Relaxed structures: In

The amount of Cd in In was varied, by putting it in place of one In atom in cells of 36, 24 and 16 atoms. In each cell the atoms and the lattice relaxed.

In (P63/mmc), relaxed in r2SCAN (VASP):
{"group": "P6_3/mmc", "cell": {"a": 3.409, "c": 5.286}, "sites": [["In", "2c", "1/3", "2/3", 0.25]]}

Cd substituting for In in In (P63/mmc), 2.78% Cd, relaxed in r2SCAN (VASP):
{"group": "P-6m2", "cell": {"a": 9.988, "c": 11.0}, "sites": [["Cd", "1a", 0, 0, 0], ["In", "1b", 0, 0, 0.5], ["In", "1c", "1/3", "2/3", 0], ["In", "1d", "1/3", "2/3", 0.5], ["In", "1e", "2/3", "1/3", 0], ["In", "1f", "2/3", "1/3", 0.5], ["In", "6l", 0.3313, 0.0004, 0], ["In", "6m", 0.0012, 0.3341, 0.5], ["In", "6n", 0.1102, 0.2205, 0.2479], ["In", "6n", 0.1106, 0.5553, 0.2492], ["In", "6n", 0.4443, 0.2221, 0.251]]}

Cd substituting for In in In (P63/mmc), 2.78% Cd, relaxed in PBEsol (Quantum ESPRESSO):
{"group": "P-6m2", "cell": {"a": 9.883, "c": 10.86}, "sites": [["Cd", "1a", 0, 0, 0], ["In", "1b", 0, 0, 0.5], ["In", "1c", "1/3", "2/3", 0], ["In", "1d", "1/3", "2/3", 0.5], ["In", "1e", "2/3", "1/3", 0], ["In", "1f", "2/3", "1/3", 0.5], ["In", "6l", 0.3311, 0.0005, 0], ["In", "6m", 0.001, 0.3339, 0.5], ["In", "6n", 0.1102, 0.2205, 0.248], ["In", "6n", 0.1107, 0.5554, 0.2494], ["In", "6n", 0.4444, 0.2222, 0.251]]}

Cd substituting for In in In (P63/mmc), 4.17% Cd, relaxed in r2SCAN (VASP):
{"group": "R32", "cell": {"a": 11.426, "c": 16.816}, "sites": [["Cd", "3a", 0, 0, 0], ["In", "6c", 0, 0, 0.3325], ["In", "9d", 0, 0.4993, 0], ["In", "9e", 0, 0.1666, 0.5], ["In", "9e", 0, 0.6671, 0.5], ["In", "18f", 0.0006, 0.1662, 0.8348], ["In", "18f", 0.0024, 0.5014, 0.6669]]}

Cd substituting for In in In (P63/mmc), 4.17% Cd, relaxed in PBEsol (Quantum ESPRESSO):
{"group": "R32", "cell": {"a": 11.355, "c": 16.442}, "sites": [["Cd", "3b", 0, 0, 0.5], ["In", "6c", 0, 0, 0.1672], ["In", "9d", 0, 0.1666, 0], ["In", "9d", 0, 0.6671, 0], ["In", "9e", 0, 0.4994, 0.5], ["In", "18f", 0.0007, 0.1659, 0.3348], ["In", "18f", 0.0026, 0.5016, 0.1665]]}

Cd substituting for In in In (P63/mmc), 6.25% Cd, relaxed in r2SCAN (VASP):
{"group": "Fmm2", "cell": {"a": 10.861, "b": 13.636, "c": 11.37}, "sites": [["Cd", "4a", 0, 0, 0.9606], ["In", "4a", 0, 0, 0.4621], ["In", "8b", 0.25, 0.25, 0.2881], ["In", "8c", 0, 0.1222, 0.2086], ["In", "8c", 0, 0.1257, 0.713], ["In", "8c", 0, 0.2472, 0.461], ["In", "8d", 0.2451, 0, 0.7912], ["In", "16e", 0.2452, 0.1242, 0.0384]]}

Cd substituting for In in In (P63/mmc), 6.25% Cd, relaxed in PBEsol (Quantum ESPRESSO):
{"group": "Fmm2", "cell": {"a": 10.722, "b": 13.463, "c": 11.267}, "sites": [["Cd", "4a", 0, 0, 0.9603], ["In", "4a", 0, 0, 0.4626], ["In", "8b", 0.25, 0.25, 0.2876], ["In", "8c", 0, 0.1223, 0.2087], ["In", "8c", 0, 0.1253, 0.7133], ["In", "8c", 0, 0.2483, 0.4613], ["In", "8d", 0.2459, 0, 0.7912], ["In", "16e", 0.2457, 0.124, 0.0382]]}
